Relaxed structures: NaSbTe2

In NaSbTe2, every Na atom was replaced by Li, K or Cs. Each began in the structure of NaSbTe2, and the atoms and the lattice relaxed within its symmetry.

NaSbTe2 (R-3m), relaxed in HSE06 (VASP):
{"group": "R-3m", "cell": {"a": 4.378, "c": 22.771}, "sites": [["Na", "3a", 0, 0, 0], ["Sb", "3b", 0, 0, 0.5], ["Te", "6c", 0, 0, 0.2428]]}

LiSbTe2 (R-3m), relaxed in HSE06 (VASP):
{"group": "R-3m", "cell": {"a": 4.292, "c": 21.054}, "sites": [["Li", "3a", 0, 0, 0], ["Sb", "3b", 0, 0, 0.5], ["Te", "6c", 0, 0, 0.2516]]}

KSbTe2 (R-3m), relaxed in HSE06 (VASP):
{"group": "R-3m", "cell": {"a": 4.455, "c": 24.835}, "sites": [["K", "3a", 0, 0, 0], ["Sb", "3b", 0, 0, 0.5], ["Te", "6c", 0, 0, 0.2348]]}

CsSbTe2 (R-3m), relaxed in PBEsol (Quantum ESPRESSO):
{"group": "R-3m", "cell": {"a": 4.466, "c": 26.425}, "sites": [["Cs", "3a", 0, 0, 0], ["Sb", "3b", 0, 0, 0.5], ["Te", "6c", 0, 0, 0.2304]]}

CsSbTe2 (R-3m), relaxed in HSE06 (VASP):
{"group": "R-3m", "cell": {"a": 4.515, "c": 26.73}, "sites": [["Cs", "3a", 0, 0, 0], ["Sb", "3b", 0, 0, 0.5], ["Te", "6c", 0, 0, 0.229]]}
